Relaxed structures: SiC

The amount of V in SiC was varied, by putting it in place of one Si atom in cells of 54, 32 and 16 atoms. In each cell the atoms and the lattice relaxed.

SiC (F-43m), relaxed in TM (VASP):
{"group": "F-43m", "cell": {"a": 4.344}, "sites": [["C", "4c", 0.25, 0.25, 0.25], ["Si", "4a", 0, 0, 0]]}

V substituting for Si in SiC (F-43m), 3.7% V, spin-polarized, relaxed in r2SCAN (our DFT code):
{"group": "F-43m", "cell": {"a": 13.098}, "sites": [["C", "4d", 0.25, 0.25, 0.75], ["C", "16e", 0.0833, 0.0833, 0.4167], ["C", "16e", 0.0864, 0.0864, 0.0864], ["C", "24g", 0.0833, 0.25, 0.25], ["C", "48h", 0.0834, 0.0834, 0.7499], ["Si", "16e", 0.1666, 0.1666, 0.6666], ["Si", "16e", 0.1667, 0.1667, 0.3333], ["Si", "24f", 0, 0, 0.3333], ["Si", "48h", 0.0002, 0.1671, 0.8329], ["V", "4a", 0, 0, 0]]}

V substituting for Si in SiC (F-43m), 3.7% V, spin-polarized, relaxed in PBEsol (our DFT code):
{"group": "F-43m", "cell": {"a": 13.09}, "sites": [["C", "4d", 0.25, 0.25, 0.75], ["C", "16e", 0.0833, 0.0833, 0.4167], ["C", "16e", 0.0857, 0.0857, 0.0857], ["C", "24g", 0.0833, 0.25, 0.25], ["C", "48h", 0.0834, 0.0834, 0.7498], ["Si", "16e", 0.1666, 0.1666, 0.3334], ["Si", "16e", 0.1667, 0.1667, 0.6667], ["Si", "24f", 0, 0, 0.3334], ["Si", "48h", 0.0006, 0.1671, 0.8329], ["V", "4a", 0, 0, 0]]}

V substituting for Si in SiC (F-43m), 3.7% V, spin-polarized, relaxed in LDA (GPAW):
{"group": "F-43m", "cell": {"a": 13.023}, "sites": [["C", "4d", 0.25, 0.25, 0.75], ["C", "16e", 0.0833, 0.0833, 0.4167], ["C", "16e", 0.0854, 0.0854, 0.0854], ["C", "24g", 0.0833, 0.25, 0.25], ["C", "48h", 0.0834, 0.0834, 0.7498], ["Si", "16e", 0.1666, 0.1666, 0.3334], ["Si", "16e", 0.1667, 0.1667, 0.6667], ["Si", "24f", 0, 0, 0.3334], ["Si", "48h", 0.0007, 0.1671, 0.8329], ["V", "4a", 0, 0, 0]]}

V substituting for Si in SiC (F-43m), 3.7% V, spin-polarized, relaxed in TM (VASP):
{"group": "F-43m", "cell": {"a": 13.059}, "sites": [["C", "4d", 0.25, 0.25, 0.75], ["C", "16e", 0.0833, 0.0833, 0.4167], ["C", "16e", 0.0864, 0.0864, 0.0864], ["C", "24g", 0.0833, 0.25, 0.25], ["C", "48h", 0.0834, 0.0834, 0.7499], ["Si", "16e", 0.1666, 0.1666, 0.3334], ["Si", "16e", 0.1666, 0.1666, 0.6666], ["Si", "24f", 0, 0, 0.3333], ["Si", "48h", 0.0004, 0.1672, 0.8328], ["V", "4a", 0, 0, 0]]}

V substituting for Si in SiC (F-43m), 3.7% V, spin-polarized, relaxed in HSE06 (VASP):
{"group": "F-43m", "cell": {"a": 13.07}, "sites": [["C", "4d", 0.25, 0.25, 0.75], ["C", "16e", 0.0833, 0.0833, 0.4167], ["C", "16e", 0.0864, 0.0864, 0.0864], ["C", "24g", 0.0832, 0.25, 0.25], ["C", "48h", 0.0834, 0.0834, 0.7499], ["Si", "16e", 0.1666, 0.1666, 0.6666], ["Si", "16e", 0.1667, 0.1667, 0.3333], ["Si", "24f", 0, 0, 0.3333], ["Si", "48h", 0.0002, 0.1672, 0.8328], ["V", "4a", 0, 0, 0]]}

V substituting for Si in SiC (F-43m), 6.25% V, spin-polarized, relaxed in r2SCAN (our DFT code):
{"group": "I-43m", "cell": {"a": 8.745}, "sites": [["C", "8c", 0.1299, 0.1299, 0.1299], ["C", "24g", 0.1245, 0.1245, 0.6248], ["Si", "6b", 0, 0, 0.5], ["Si", "24g", 0.0004, 0.2509, 0.7491], ["V", "2a", 0, 0, 0]]}

V substituting for Si in SiC (F-43m), 6.25% V, spin-polarized, relaxed in PBEsol (our DFT code):
{"group": "I-43m", "cell": {"a": 8.737}, "sites": [["C", "8c", 0.1287, 0.1287, 0.1287], ["C", "24g", 0.1247, 0.3753, 0.3753], ["Si", "6b", 0, 0, 0.5], ["Si", "24g", 0.001, 0.2509, 0.7491], ["V", "2a", 0, 0, 0]]}

V substituting for Si in SiC (F-43m), 6.25% V, spin-polarized, relaxed in LDA (GPAW):
{"group": "I-43m", "cell": {"a": 8.691}, "sites": [["C", "8c", 0.1283, 0.1283, 0.1283], ["C", "24g", 0.1246, 0.3752, 0.3752], ["Si", "6b", 0, 0, 0.5], ["Si", "24g", 0.0011, 0.2508, 0.7492], ["V", "2a", 0, 0, 0]]}

V substituting for Si in SiC (F-43m), 6.25% V, spin-polarized, relaxed in TM (VASP):
{"group": "I-43m", "cell": {"a": 8.718}, "sites": [["C", "8c", 0.1297, 0.1297, 0.1297], ["C", "24g", 0.1245, 0.1245, 0.6247], ["Si", "6b", 0, 0, 0.5], ["Si", "24g", 0.0008, 0.251, 0.749], ["V", "2a", 0, 0, 0]]}

V substituting for Si in SiC (F-43m), 6.25% V, spin-polarized, relaxed in HSE06 (VASP):
{"group": "I-43m", "cell": {"a": 8.726}, "sites": [["C", "8c", 0.1298, 0.1298, 0.1298], ["C", "24g", 0.1245, 0.1245, 0.6247], ["Si", "6b", 0, 0, 0.5], ["Si", "24g", 0.0004, 0.2509, 0.7491], ["V", "2a", 0, 0, 0]]}

V substituting for Si in SiC (F-43m), 12.5% V, spin-polarized, relaxed in r2SCAN (our DFT code):
{"group": "F-43m", "cell": {"a": 8.776}, "sites": [["C", "16e", 0.125, 0.125, 0.625], ["C", "16e", 0.1285, 0.1285, 0.1285], ["Si", "4b", 0, 0, 0.5], ["Si", "24g", 0.0005, 0.25, 0.75], ["V", "4a", 0, 0, 0]]}

V substituting for Si in SiC (F-43m), 12.5% V, spin-polarized, relaxed in PBEsol (our DFT code):
{"group": "F-43m", "cell": {"a": 8.767}, "sites": [["C", "16e", 0.1249, 0.1249, 0.6249], ["C", "16e", 0.1281, 0.1281, 0.1281], ["Si", "4b", 0, 0, 0.5], ["Si", "24g", 0.0009, 0.25, 0.75], ["V", "4a", 0, 0, 0]]}

V substituting for Si in SiC (F-43m), 12.5% V, spin-polarized, relaxed in LDA (GPAW):
{"group": "F-43m", "cell": {"a": 8.717}, "sites": [["C", "16e", 0.1249, 0.1249, 0.6249], ["C", "16e", 0.1278, 0.1278, 0.1278], ["Si", "4b", 0, 0, 0.5], ["Si", "24g", 0.001, 0.25, 0.75], ["V", "4a", 0, 0, 0]]}

V substituting for Si in SiC (F-43m), 12.5% V, spin-polarized, relaxed in TM (VASP):
{"group": "F-43m", "cell": {"a": 8.75}, "sites": [["C", "16e", 0.1249, 0.1249, 0.6249], ["C", "16e", 0.1287, 0.1287, 0.1287], ["Si", "4b", 0, 0, 0.5], ["Si", "24g", 0.0007, 0.25, 0.75], ["V", "4a", 0, 0, 0]]}

V substituting for Si in SiC (F-43m), 12.5% V, spin-polarized, relaxed in HSE06 (VASP):
{"group": "F-43m", "cell": {"a": 8.758}, "sites": [["C", "16e", 0.125, 0.125, 0.625], ["C", "16e", 0.1285, 0.1285, 0.1285], ["Si", "4b", 0, 0, 0.5], ["Si", "24g", 0.0004, 0.25, 0.75], ["V", "4a", 0, 0, 0]]}
